Relaxed structures: EuCd2Sb2

One point defect at a time was put into EuCd2Sb2: Cd-on-Eu antisite; Cd interstitial. The perfect cell has 30 atoms. Its lattice was held, and the atoms relaxed.

A neutral Cd-on-Eu antisite in EuCd2Sb2 (P-3m1), 30-atom cell, spin-polarized, relaxed in PBEsol:
{"group": "P-31m", "cell": {"a": 8.129, "c": 14.893}, "sites": [["Cd", "1a", 0, 0, 0], ["Cd", "6k", 0, 0.3304, 0.6866], ["Cd", "6k", 0, 0.3458, 0.1799], ["Eu", "1b", 0, 0, 0.5], ["Eu", "2c", "1/3", "2/3", 0], ["Eu", "2d", "1/3", "2/3", 0.5], ["Sb", "6k", 0, 0.3201, 0.8848], ["Sb", "6k", 0, 0.3348, 0.3799]]}

A neutral Cd interstitial in EuCd2Sb2 (P-3m1), 30-atom cell, spin-polarized, relaxed in PBEsol:
{"group": "P-31m", "cell": {"a": 8.129, "c": 14.893}, "sites": [["Cd", "1a", 0, 0, 0], ["Cd", "6k", 0, 0.3332, 0.4314], ["Cd", "6k", 0, 0.3447, 0.9274], ["Eu", "2e", 0, 0, 0.25], ["Eu", "4h", "1/3", "2/3", 0.2499], ["Sb", "6k", 0, 0.3298, 0.1289], ["Sb", "6k", 0, 0.3336, 0.6299]]}
